Relaxed structures: PbGeCSi

The amount of Sb in PbGeCSi was varied, by putting it in place of one Ge atom in cells of 36 and 16 atoms. In each cell the atoms and the lattice relaxed.

PbGeCSi (P3m1), relaxed in PBEsol (GPAW):
{"group": "P3m1", "cell": {"a": 3.795, "c": 6.306}, "sites": [["C", "1a", 0, 0, 0.3414], ["Ge", "1c", "2/3", "1/3", 0.8982], ["Pb", "1c", "2/3", "1/3", 0.4691], ["Si", "1a", 0, 0, 0.0413]]}

Sb substituting for Ge in PbGeCSi (P3m1), 11.1% Sb, relaxed in PBEsol (GPAW):
{"group": "R3m", "cell": {"a": 11.453, "c": 19.029}, "sites": [["C", "9b", 0.1074, 0.5537, 0.6656], ["C", "9b", 0.1094, 0.5547, 0.3289], ["C", "9b", 0.1109, 0.5554, 0.9966], ["Ge", "3a", 0, 0, 0.145], ["Ge", "3a", 0, 0, 0.477], ["Ge", "18c", 0.0001, 0.3317, 0.4781], ["Pb", "3a", 0, 0, 0.2881], ["Pb", "3a", 0, 0, 0.6207], ["Pb", "3a", 0, 0, 0.967], ["Pb", "18c", 0.0009, 0.3338, 0.9544], ["Sb", "3a", 0, 0, 0.8154], ["Si", "9b", 0.0993, 0.5496, 0.4276], ["Si", "9b", 0.1097, 0.5548, 0.7655], ["Si", "9b", 0.1109, 0.2218, 0.4296]]}

Sb substituting for Ge in PbGeCSi (P3m1), 25% Sb, relaxed in PBEsol (GPAW):
16
Lattice="-3.8428 -0.0007 -6.408 3.8428 -0.0007 -6.408 3.8428 -6.6567 -0.0007" pbc="T T T"
C 1.913 -5.58 -10.625
C 0 -2.19 -10.59
Pb 3.843 -4.43 -10.012
Pb 1.929 -1.113 -9.799
Sb 3.843 -4.425 -7.116
Ge -1.912 -1.127 -7.053
Ge 1.912 -1.127 -7.053
Ge 0 -4.423 -7.046
Si 1.835 -5.615 -6.099
Si 5.851 -5.615 -6.099
Si 0 -2.209 -6.133
Si 3.843 -2.099 -6.059
C 1.93 -5.579 -4.217
C 0 -2.183 -4.237
Pb 3.843 -4.437 -3.413
Pb 1.914 -1.113 -3.391
